Relaxed structures: BiTaO4

In BiTaO4, every Ta atom was replaced by P or As. Each began in the structure of BiTaO4, and the atoms and the lattice relaxed within its symmetry.

BiTaO4 (I41/amd), relaxed in AM05 (Quantum ESPRESSO):
{"group": "I4_1/amd", "origin": 2, "cell": {"a": 7.478, "c": 6.77}, "sites": [["Bi", "4b", 0, 0.25, 0.375], ["O", "16h", 0, 0.0603, 0.6984], ["Ta", "4a", 0, 0.25, 0.875]]}

BiPO4 (I41/amd), relaxed in HSE06 (VASP):
{"group": "I4_1/amd", "origin": 2, "cell": {"a": 7.119, "c": 6.179}, "sites": [["Bi", "4b", 0, 0.25, 0.375], ["O", "16h", 0, 0.0803, 0.7204], ["P", "4a", 0, 0.25, 0.875]]}

BiPO4 (I41/amd), relaxed in PBEsol (VASP):
{"group": "I4_1/amd", "origin": 2, "cell": {"a": 7.114, "c": 6.189}, "sites": [["Bi", "4b", 0, 0.25, 0.375], ["O", "16h", 0, 0.0788, 0.7188], ["P", "4a", 0, 0.25, 0.875]]}

BiPO4 (I41/amd), relaxed in r2SCAN (VASP):
{"group": "I4_1/amd", "origin": 2, "cell": {"a": 7.105, "c": 6.206}, "sites": [["Bi", "4b", 0, 0.25, 0.375], ["O", "16h", 0, 0.0795, 0.7208], ["P", "4a", 0, 0.25, 0.875]]}

BiAsO4 (I41/amd), relaxed in PBEsol (VASP) (doubtful: two programs disagree under PBEsol):
{"group": "I4_1/amd", "origin": 2, "cell": {"a": 7.292, "c": 6.461}, "sites": [["As", "4a", 0, 0.25, 0.875], ["Bi", "4b", 0, 0.25, 0.375], ["O", "16h", 0, 0.0712, 0.702]]}

BiAsO4 (I41/amd), relaxed in r2SCAN (VASP) (doubtful: two programs disagree under PBEsol):
{"group": "I4_1/amd", "origin": 2, "cell": {"a": 7.283, "c": 6.472}, "sites": [["As", "4a", 0, 0.25, 0.875], ["Bi", "4b", 0, 0.25, 0.375], ["O", "16h", 0, 0.0717, 0.7048]]}

BiAsO4 (I41/amd), relaxed in AM05 (Quantum ESPRESSO):
{"group": "I4_1/amd", "origin": 2, "cell": {"a": 7.343, "c": 6.466}, "sites": [["As", "4a", 0, 0.25, 0.875], ["Bi", "4b", 0, 0.25, 0.375], ["O", "16h", 0, 0.0716, 0.7008]]}

BiAsO4 (I41/amd), held on the lattice of BiTaO4, relaxed in HSE06 (VASP) (doubtful: two programs disagree under PBEsol):
{"group": "I4_1/amd", "origin": 2, "cell": {"a": 7.45, "c": 6.795}, "sites": [["As", "4a", 0, 0.25, 0.875], ["Bi", "4b", 0, 0.25, 0.375], ["O", "16h", 0, 0.0768, 0.7076]]}

BiAsO4 (I41/amd), held on the lattice of BiTaO4, relaxed in PBEsol (VASP) (doubtful: two programs disagree under PBEsol):
{"group": "I4_1/amd", "origin": 2, "cell": {"a": 7.453, "c": 6.763}, "sites": [["As", "4a", 0, 0.25, 0.875], ["Bi", "4b", 0, 0.25, 0.375], ["O", "16h", 0, 0.0756, 0.7035]]}

BiAsO4 (I41/amd), held on the lattice of BiTaO4, relaxed in r2SCAN (VASP) (doubtful: two programs disagree under PBEsol):
{"group": "I4_1/amd", "origin": 2, "cell": {"a": 7.456, "c": 6.812}, "sites": [["As", "4a", 0, 0.25, 0.875], ["Bi", "4b", 0, 0.25, 0.375], ["O", "16h", 0, 0.0762, 0.7071]]}
